Tetragonal Ge2SnSiN4 from first principles

The starting structure is that of MgSiN2 (I-42d), with half of the Si replaced by Sn and Mg replaced by Ge in one ordered arrangement.

The geometry is from r2SCAN (our DFT code, 500 eV cutoff) under symmetry constraints. Values from PBEsol (our DFT code) and the machine-learned potential PET-OMAD-S follow a separate relaxation.

Computing times, on virtual CPUs of a shared Intel Xeon (Granite Rapids) server
Method | k-points | One run
r2SCAN (our DFT code) | 11×11×11 | 3.3 min on 2 CPUs
r2SCAN (VASP) | 11×11×11 | not given
PBEsol (our DFT code) | 11×11×11 | 2.9 min on 1 CPU
r2SCAN+SOC (our DFT code) | 11×11×11 | 5.2 min on 4 CPUs
PET-OMAD-S | n/a | under 1 s on 1 CPU
One run is the wall time to compute the 8-atom cell from scratch, at fixed geometry with those k-points, plus any analysis of its bands, orbitals and charges, which differs between methods.

A machine-learned potential finds that this structure, once disturbed, distorts and gains at least 293 meV per atom. The density of states is a broadened average over interpolated bands, and can be 20% or more from the value at the Fermi level itself. The orbitals' densities at the program's own Fermi level add up to more than the r2SCAN density of states. Two such values in three are over 10% too low, and some by half.

The crystal is tetragonal (I-4). Its primitive cell in fractional coordinates:
a, b, c = 5.594, 5.594, 5.594 Å; α, β, γ = 125.49°, 125.49°, 80.73°
N 0.5458 0.6458 0.4619
N 0.3542 0.8162 0.9
N 0.1838 0.0838 0.5381
N 0.9162 0.4542 0.1
Si 0.25 0.75 0.5
Ge 0 0 0
Ge 0.75 0.25 0.5
Sn 0.5 0.5 0

Property | Method and value
Formation energy (eV/atom) | r2SCAN gives 0.253, PBEsol gives 0.150, PET-OMAD-S gives 0.104
Volume per atom (Å³) | r2SCAN gives 13.98, PBEsol gives 13.73, PET-OMAD-S gives 13.80
Density of states at E_F (states/eV per atom) | r2SCAN gives 0.13, PBEsol gives 0.18

It has no band gap in r2SCAN, and the states at the Fermi level are mainly N p and Ge s. In VASP, r2SCAN gives a formation energy of 0.209 eV/atom.

At 0 K, PET-OMAD-S finds it unstable, with imaginary vibration at the zone centre (down to 222i cm⁻¹). In r2SCAN it is unstable against its elements.